Relaxed structures: Ni3Si

Biaxial strain was applied to Ni3Si in the (111) plane. Positive strain is tensile. The atoms and the rest of the lattice relaxed, so that the only stress is the imposed one.

Ni3Si (Pm-3m), +1.2% biaxial strain in the (111) plane, relaxed in PBEsol (VASP):
{"group": "R-3m", "cell": {"a": 4.953, "c": 5.949}, "sites": [["Ni", "9e", 0, 0.5, 0], ["Si", "3a", 0, 0, 0]]}

Ni3Si (Pm-3m), +2.4% biaxial strain in the (111) plane, relaxed in PBEsol (VASP):
{"group": "R-3m", "cell": {"a": 5.012, "c": 5.904}, "sites": [["Ni", "9e", 0, 0.5, 0], ["Si", "3a", 0, 0, 0]]}

Ni3Si (Pm-3m), +3.6% biaxial strain in the (111) plane, relaxed in PBEsol (VASP):
{"group": "R-3m", "cell": {"a": 5.071, "c": 5.859}, "sites": [["Ni", "9e", 0, 0.5, 0], ["Si", "3a", 0, 0, 0]]}

Ni3Si (Pm-3m), +3.6% biaxial strain in the (111) plane, other dimensions held, relaxed in PBEsol (VASP):
{"group": "R-3m", "cell": {"a": 5.071, "c": 5.994}, "sites": [["Ni", "9e", 0, 0.5, 0], ["Si", "3a", 0, 0, 0]]}
